ScHfPt4Si2 (Amm2)

The starting structure is a calculated one from the Open Quantum Materials Database.

r2SCAN: meta-GGA DFT, gave the structure
HSE06: hybrid DFT, relaxed for itself
PBEsol: plane-wave DFT, relaxed for itself
SevenNet-0: machine-learned potential, relaxed for itself

Computing times, on virtual CPUs of a shared AMD EPYC server
Method | k-points | One run
r2SCAN | 6×11×11 | 2.9 min on 1 CPU
PBEsol | 6×11×11 | 1.7 min on 1 CPU
r2SCAN+rVV10 | 6×11×11 | 2.4 min on 1 CPU
HSE06 | 5×9×9 | 2 min on 8 CPUs
SevenNet-0 | n/a | under 1 s on 1 CPU
One run is the wall time to compute the 8-atom cell from scratch, at fixed geometry with those k-points, plus any analysis of its bands, orbitals and charges, which differs between methods.

HSE06 tends to make a metal's bands too wide and its moments too large, so a GGA is often nearer to measurement. The density of states is a broadened average over interpolated bands, and can be 20% or more from the value at the Fermi level itself.

The crystal is orthorhombic (Amm2). Its primitive cell in extended XYZ format, in Å:
8
Lattice="6.9104 0 0 0 1.8955 4.8486 0 -1.8955 4.8486" pbc="T T T"
Si 0 0 2.745
Si 3.455 0 7.982
Sc 0 0 9.691
Hf 3.455 0 1.031
Pt 1.404 0 6.707
Pt 5.506 0 6.707
Pt 2.064 0 4.009
Pt 4.847 0 4.009

Property | r2SCAN | HSE06 | PBEsol | SevenNet-0
Formation energy (eV/atom) | −1.168 | −1.278 | −1.141 | −1.113
Volume per atom (Å³) | 15.88 | 15.82 | 15.65 | 16.17
Bulk modulus (GPa) | 206 | n/a | 209 | 190
Density of states at E_F (states/eV per atom) | 0.29 | 0.23 | 0.32 | n/a
Shear modulus (GPa) | 87 | n/a | 88 | 34
Debye temperature from elasticity (K) | 332 | n/a | 332 | 210
Highest phonon at Γ (cm⁻¹) | n/a | n/a | 392 | 356

It has no band gap in r2SCAN. It has none in HSE06 either.

At 0 K, PBEsol finds no imaginary vibration at the zone centre.